Trigonal Cs4WSO6 from first principles

Cs4WSO6 was modelled from Cs4WTeO6 (P3; itself made from Cs2TeO3 by substitution) by replacing Te by S.

We optimised the atoms and lattice with plane-wave LDA in VASP, keeping the symmetry. We then ran the hybrid HSE06@PBE (GPAW) and r2SCAN (VASP) on the result. For comparison we relaxed it with the machine-learned potential PET-MAD-S 1.6.

Computing times, on virtual CPUs of a shared server
Method | k-points | One run
LDA (VASP) | 4×4×3 | not given
r2SCAN (VASP) | 4×4×3 | not given
HSE06@PBE (GPAW) | 2×2×2 | 2.2 min on 4 CPUs
PET-MAD-S 1.6 | n/a | under 1 s on 1 CPU
One run is the wall time to compute the 12-atom cell from scratch, at fixed geometry with those k-points, plus any analysis of its bands, orbitals and charges, which differs between methods.

Spin-orbit coupling is left out of the properties listed below, though the crystal holds W. The formation energy's elemental references include the S8 molecule.

data_Cs4WSO6
_symmetry_space_group_name_H-M 'P3'
_symmetry_Int_Tables_number 143
_cell_length_a 6.478
_cell_length_b 6.478
_cell_length_c 7.891
_cell_angle_alpha 90
_cell_angle_beta 90
_cell_angle_gamma 120
loop_
_atom_site_label
_atom_site_fract_x
_atom_site_fract_y
_atom_site_fract_z
O1 0.5668 0.0235 0.7561
O2 0.1242 0.2508 0.2772
S1 0 0 0.1987
Cs1 0.3333 0.6667 0.0185
Cs2 0 0 0.6552
Cs3 0.6667 0.3333 0.2692
Cs4 0.3333 0.6667 0.4929
W1 0.6667 0.3333 0.7656

Cs has 6 O at 2.89 to 3.30 Å; W has 3 O at 1.78 Å; S has 3 O at 1.54 Å.

Property | Method and value
Band gap (eV) | LDA gives 2.22, HSE06@PBE gives 3.53, r2SCAN gives 2.81
Formation energy (eV/atom) | LDA gives −2.011
Volume per atom (Å³) | LDA gives 23.89, PET-MAD-S 1.6 gives 26.11

In LDA the gap is indirect; the valence edge is mainly W d and W s; the conduction edge is mainly W d and O p.

At 0 K, PET-MAD-S 1.6 finds it unstable against strain.